Relaxed structures: InGa3As4

In InGa3As4, every As atom was replaced by N, P or Sb. Each began in the structure of InGa3As4, and the atoms and the lattice relaxed within its symmetry.

InGa3As4 (Amm2), relaxed in PBEsol (VASP):
{"group": "Amm2", "cell": {"a": 4.079, "b": 8.174, "c": 11.559}, "sites": [["As", "2a", 0, 0, 0.1356], ["As", "2a", 0, 0, 0.6249], ["As", "4e", 0.5, 0.2405, 0.3703], ["Ga", "2b", 0.5, 0, 0.4997], ["Ga", "4d", 0, 0.2495, 0.75], ["In", "2b", 0.5, 0, 0.9993]]}

InGa3P4 (Amm2), relaxed in PBEsol (VASP):
{"group": "Amm2", "cell": {"a": 3.921, "b": 7.852, "c": 11.11}, "sites": [["Ga", "2b", 0.5, 0, 0.4998], ["Ga", "4d", 0, 0.2498, 0.7501], ["In", "2b", 0.5, 0, 0.9993], ["P", "2a", 0, 0, 0.136], ["P", "2a", 0, 0, 0.625], ["P", "4e", 0.5, 0.2399, 0.3698]]}

InGa3P4 (Amm2), held on the lattice of InGa3As4, relaxed in PBEsol (VASP):
{"group": "Amm2", "cell": {"a": 4.081, "b": 8.173, "c": 11.562}, "sites": [["Ga", "2b", 0.5, 0, 0.4992], ["Ga", "4d", 0, 0.2484, 0.2502], ["In", "2b", 0.5, 0, 0.9999], ["P", "2a", 0, 0, 0.135], ["P", "2a", 0, 0, 0.625], ["P", "4e", 0.5, 0.2407, 0.3703]]}
